Relaxed structures: K2SrBe2F8

In K2SrBe2F8, one Be atom in 8 was replaced by Mg or Ga. All runs used one cell of 52 atoms, in which the atoms and the lattice relaxed.

K2SrBe2F8 (R-3m), relaxed in r2SCAN+D3(BJ):
{"group": "R-3m", "cell": {"a": 5.338, "c": 20.333}, "sites": [["Be", "6c", 0, 0, 0.4027], ["F", "6c", 0, 0, 0.327], ["F", "18h", 0.0171, 0.5085, 0.2392], ["K", "6c", 0, 0, 0.2014], ["Sr", "3a", 0, 0, 0]]}

K2SrBe2F8 (R-3m), relaxed in HISS:
{"group": "R-3m", "cell": {"a": 5.41, "c": 20.482}, "sites": [["Be", "6c", 0, 0, 0.4015], ["F", "6c", 0, 0, 0.3267], ["F", "18h", 0.0203, 0.5102, 0.2408], ["K", "6c", 0, 0, 0.2019], ["Sr", "3a", 0, 0, 0]]}

Mg substituting for Be in K2SrBe2F8 (R-3m), 1 in 8, relaxed in HSE06:
{"group": "R3m", "cell": {"a": 11.022, "c": 20.565}, "sites": [["Be", "3a", 0, 0, 0.5959], ["Be", "9b", 0.0031, 0.5016, 0.4007], ["Be", "9b", 0.1688, 0.3377, 0.9338], ["F", "3a", 0, 0, 0.3151], ["F", "3a", 0, 0, 0.6709], ["F", "9b", 0.0091, 0.5045, 0.3261], ["F", "9b", 0.09, 0.1799, 0.9122], ["F", "9b", 0.092, 0.184, 0.4294], ["F", "9b", 0.1541, 0.077, 0.5717], ["F", "9b", 0.1726, 0.3452, 0.0083], ["F", "9b", 0.1795, 0.0898, 0.0893], ["F", "18c", 0.0127, 0.2536, 0.7592], ["F", "18c", 0.0881, 0.4101, 0.908], ["K", "3a", 0, 0, 0.1976], ["K", "3a", 0, 0, 0.7971], ["K", "9b", 0.0046, 0.5023, 0.7991], ["K", "9b", 0.17, 0.3399, 0.5357], ["Mg", "3a", 0, 0, 0.4033], ["Sr", "3a", 0, 0, 0], ["Sr", "9b", 0.1716, 0.3432, 0.3326]]}

Mg substituting for Be in K2SrBe2F8 (R-3m), 1 in 8, relaxed in PBEsol:
{"group": "R3m", "cell": {"a": 10.909, "c": 20.395}, "sites": [["Be", "3a", 0, 0, 0.5953], ["Be", "9b", 0.0036, 0.5018, 0.4013], ["Be", "9b", 0.169, 0.338, 0.9334], ["F", "3a", 0, 0, 0.3138], ["F", "3a", 0, 0, 0.6714], ["F", "9b", 0.0108, 0.5054, 0.3257], ["F", "9b", 0.0891, 0.1782, 0.9114], ["F", "9b", 0.0929, 0.1859, 0.4299], ["F", "9b", 0.1559, 0.078, 0.5707], ["F", "9b", 0.1728, 0.3455, 0.0089], ["F", "9b", 0.1778, 0.0889, 0.0899], ["F", "18c", 0.0107, 0.2524, 0.7603], ["F", "18c", 0.087, 0.411, 0.9072], ["K", "3a", 0, 0, 0.1968], ["K", "3a", 0, 0, 0.7976], ["K", "9b", 0.004, 0.502, 0.7993], ["K", "9b", 0.17, 0.34, 0.5358], ["Mg", "3a", 0, 0, 0.403], ["Sr", "3a", 0, 0, 0], ["Sr", "9b", 0.172, 0.3441, 0.3326]]}

Mg substituting for Be in K2SrBe2F8 (R-3m), 1 in 8, relaxed in r2SCAN:
{"group": "R3m", "cell": {"a": 10.873, "c": 20.444}, "sites": [["Be", "3a", 0, 0, 0.5945], ["Be", "9b", 0.0032, 0.5016, 0.4021], ["Be", "9b", 0.1685, 0.3369, 0.9326], ["F", "3a", 0, 0, 0.3148], ["F", "3a", 0, 0, 0.6704], ["F", "9b", 0.0103, 0.5051, 0.3267], ["F", "9b", 0.089, 0.178, 0.9099], ["F", "9b", 0.0927, 0.1853, 0.4302], ["F", "9b", 0.1556, 0.0778, 0.57], ["F", "9b", 0.1707, 0.3413, 0.008], ["F", "9b", 0.1779, 0.089, 0.0907], ["F", "18c", 0.0111, 0.2529, 0.761], ["F", "18c", 0.0873, 0.4109, 0.907], ["K", "3a", 0, 0, 0.1969], ["K", "3a", 0, 0, 0.7985], ["K", "9b", 0.0044, 0.5022, 0.7995], ["K", "9b", 0.17, 0.34, 0.5356], ["Mg", "3a", 0, 0, 0.4036], ["Sr", "3a", 0, 0, 0.9999], ["Sr", "9b", 0.1723, 0.3447, 0.3326]]}

Mg substituting for Be in K2SrBe2F8 (R-3m), 1 in 8, relaxed in r2SCAN+D3(BJ):
{"group": "R3m", "cell": {"a": 10.809, "c": 20.354}, "sites": [["Be", "3a", 0, 0, 0.5942], ["Be", "9b", 0.0032, 0.5016, 0.4025], ["Be", "9b", 0.1685, 0.337, 0.9322], ["F", "3a", 0, 0, 0.3147], ["F", "3a", 0, 0, 0.6704], ["F", "9b", 0.0105, 0.5052, 0.3268], ["F", "9b", 0.0888, 0.1775, 0.9093], ["F", "9b", 0.0929, 0.1857, 0.4305], ["F", "9b", 0.1561, 0.0781, 0.5695], ["F", "9b", 0.1705, 0.341, 0.0079], ["F", "9b", 0.1774, 0.0887, 0.0911], ["F", "18c", 0.0106, 0.2527, 0.7615], ["F", "18c", 0.087, 0.4112, 0.9066], ["K", "3a", 0, 0, 0.1967], ["K", "3a", 0, 0, 0.7989], ["K", "9b", 0.0044, 0.5022, 0.7996], ["K", "9b", 0.17, 0.3401, 0.5356], ["Mg", "3a", 0, 0, 0.4037], ["Sr", "3a", 0, 0, 0.9999], ["Sr", "9b", 0.1724, 0.3448, 0.3326]]}

Mg substituting for Be in K2SrBe2F8 (R-3m), 1 in 8, relaxed in HISS:
{"group": "R3m", "cell": {"a": 10.968, "c": 20.469}, "sites": [["Be", "3a", 0, 0, 0.5955], ["Be", "9b", 0.0032, 0.5016, 0.401], ["Be", "9b", 0.1687, 0.3375, 0.9336], ["F", "3a", 0, 0, 0.315], ["F", "3a", 0, 0, 0.6708], ["F", "9b", 0.0096, 0.5048, 0.3261], ["F", "9b", 0.0898, 0.1795, 0.9117], ["F", "9b", 0.0922, 0.1845, 0.4295], ["F", "9b", 0.1544, 0.0772, 0.5712], ["F", "9b", 0.1721, 0.3442, 0.0084], ["F", "9b", 0.1793, 0.0897, 0.0895], ["F", "18c", 0.0123, 0.2533, 0.7596], ["F", "18c", 0.0879, 0.4102, 0.9079], ["K", "3a", 0, 0, 0.1973], ["K", "3a", 0, 0, 0.7975], ["K", "9b", 0.0044, 0.5022, 0.7994], ["K", "9b", 0.1701, 0.3402, 0.5355], ["Mg", "3a", 0, 0, 0.4034], ["Sr", "3a", 0, 0, 0], ["Sr", "9b", 0.1719, 0.3437, 0.3326]]}

Ga substituting for Be in K2SrBe2F8 (R-3m), 1 in 8, spin-polarized, relaxed in HSE06:
{"group": "R3m", "cell": {"a": 11.112, "c": 20.566}, "sites": [["Be", "3a", 0, 0, 0.5877], ["Be", "9b", 0.0051, 0.5026, 0.4016], ["Be", "9b", 0.0091, 0.5046, 0.6019], ["F", "3a", 0, 0, 0.3301], ["F", "3a", 0, 0, 0.6642], ["F", "9b", 0.0233, 0.5117, 0.3267], ["F", "9b", 0.0388, 0.5194, 0.675], ["F", "9b", 0.0882, 0.1763, 0.9032], ["F", "9b", 0.0995, 0.1989, 0.4192], ["F", "9b", 0.1537, 0.0769, 0.5655], ["F", "9b", 0.1827, 0.0913, 0.0892], ["F", "18c", 0.0136, 0.2525, 0.7608], ["F", "18c", 0.0884, 0.4073, 0.915], ["Ga", "3a", 0, 0, 0.4198], ["K", "3a", 0, 0, 0.2114], ["K", "3a", 0, 0, 0.7976], ["K", "9b", 0.015, 0.5075, 0.7975], ["K", "9b", 0.1711, 0.3422, 0.5341], ["Sr", "3a", 0, 0, 0.9995], ["Sr", "9b", 0.1827, 0.3655, 0.3312]]}

Ga substituting for Be in K2SrBe2F8 (R-3m), 1 in 8, spin-polarized, relaxed in PBEsol:
{"group": "R3m", "cell": {"a": 11.009, "c": 20.363}, "sites": [["Be", "3a", 0, 0, 0.586], ["Be", "9b", 0.0049, 0.5025, 0.4022], ["Be", "9b", 0.0104, 0.5052, 0.6016], ["F", "3a", 0, 0, 0.3288], ["F", "3a", 0, 0, 0.6639], ["F", "9b", 0.0255, 0.5128, 0.3262], ["F", "9b", 0.045, 0.5225, 0.6754], ["F", "9b", 0.0872, 0.1745, 0.9014], ["F", "9b", 0.1006, 0.2012, 0.4203], ["F", "9b", 0.1556, 0.0778, 0.5636], ["F", "9b", 0.1809, 0.0904, 0.0904], ["F", "18c", 0.0119, 0.2516, 0.7618], ["F", "18c", 0.0872, 0.4077, 0.9151], ["Ga", "3a", 0, 0, 0.4198], ["K", "3a", 0, 0, 0.2102], ["K", "3a", 0, 0, 0.7972], ["K", "9b", 0.0145, 0.5072, 0.7976], ["K", "9b", 0.1714, 0.3428, 0.5342], ["Sr", "3a", 0, 0, 0.9995], ["Sr", "9b", 0.1838, 0.3677, 0.3312]]}

Ga substituting for Be in K2SrBe2F8 (R-3m), 1 in 8, spin-polarized, relaxed in r2SCAN:
{"group": "R3m", "cell": {"a": 10.977, "c": 20.389}, "sites": [["Be", "3a", 0, 0, 0.5864], ["Be", "9b", 0.004, 0.502, 0.4029], ["Be", "9b", 0.0088, 0.5044, 0.6007], ["F", "3a", 0, 0, 0.3301], ["F", "3a", 0, 0, 0.664], ["F", "9b", 0.0225, 0.5112, 0.327], ["F", "9b", 0.0392, 0.5196, 0.6747], ["F", "9b", 0.0876, 0.1753, 0.9017], ["F", "9b", 0.1002, 0.2004, 0.4202], ["F", "9b", 0.1553, 0.0776, 0.5641], ["F", "9b", 0.1802, 0.0901, 0.091], ["F", "18c", 0.0126, 0.2525, 0.7623], ["F", "18c", 0.0876, 0.4082, 0.9135], ["Ga", "3a", 0, 0, 0.421], ["K", "3a", 0, 0, 0.2094], ["K", "3a", 0, 0, 0.7977], ["K", "9b", 0.0141, 0.5071, 0.7983], ["K", "9b", 0.171, 0.3419, 0.534], ["Sr", "3a", 0, 0, 0.9993], ["Sr", "9b", 0.183, 0.366, 0.3311]]}

Ga substituting for Be in K2SrBe2F8 (R-3m), 1 in 8, spin-polarized, relaxed in r2SCAN+D3(BJ):
{"group": "R3m", "cell": {"a": 10.919, "c": 20.278}, "sites": [["Be", "3a", 0, 0, 0.5862], ["Be", "9b", 0.0034, 0.5017, 0.4033], ["Be", "9b", 0.008, 0.504, 0.6004], ["F", "3a", 0, 0, 0.3298], ["F", "3a", 0, 0, 0.6642], ["F", "9b", 0.0213, 0.5107, 0.327], ["F", "9b", 0.037, 0.5185, 0.6747], ["F", "9b", 0.0875, 0.175, 0.9017], ["F", "9b", 0.1004, 0.2007, 0.4206], ["F", "9b", 0.1558, 0.0779, 0.5639], ["F", "9b", 0.1792, 0.0896, 0.0917], ["F", "18c", 0.0123, 0.2527, 0.7627], ["F", "18c", 0.0874, 0.4088, 0.9127], ["Ga", "3a", 0, 0, 0.4213], ["K", "3a", 0, 0, 0.2082], ["K", "3a", 0, 0, 0.7974], ["K", "9b", 0.0137, 0.5069, 0.7988], ["K", "9b", 0.171, 0.342, 0.5341], ["Sr", "3a", 0, 0, 0.9992], ["Sr", "9b", 0.1827, 0.3654, 0.3311]]}

Ga substituting for Be in K2SrBe2F8 (R-3m), 1 in 8, spin-polarized, relaxed in HISS:
{"group": "R3m", "cell": {"a": 11.058, "c": 20.474}, "sites": [["Be", "3a", 0, 0, 0.587], ["Be", "9b", 0.0051, 0.5026, 0.4019], ["Be", "9b", 0.01, 0.505, 0.6018], ["F", "3a", 0, 0, 0.3305], ["F", "3a", 0, 0, 0.6639], ["F", "9b", 0.0245, 0.5123, 0.3267], ["F", "9b", 0.0423, 0.5211, 0.6749], ["F", "9b", 0.088, 0.1759, 0.9024], ["F", "9b", 0.0994, 0.1987, 0.4187], ["F", "9b", 0.1542, 0.0771, 0.565], ["F", "9b", 0.1825, 0.0912, 0.0895], ["F", "18c", 0.0132, 0.2523, 0.7612], ["F", "18c", 0.088, 0.407, 0.9154], ["Ga", "3a", 0, 0, 0.4202], ["K", "3a", 0, 0, 0.2117], ["K", "3a", 0, 0, 0.7979], ["K", "9b", 0.0154, 0.5077, 0.7976], ["K", "9b", 0.1709, 0.3419, 0.5337], ["Sr", "3a", 0, 0, 0.9995], ["Sr", "9b", 0.1834, 0.3668, 0.3312]]}
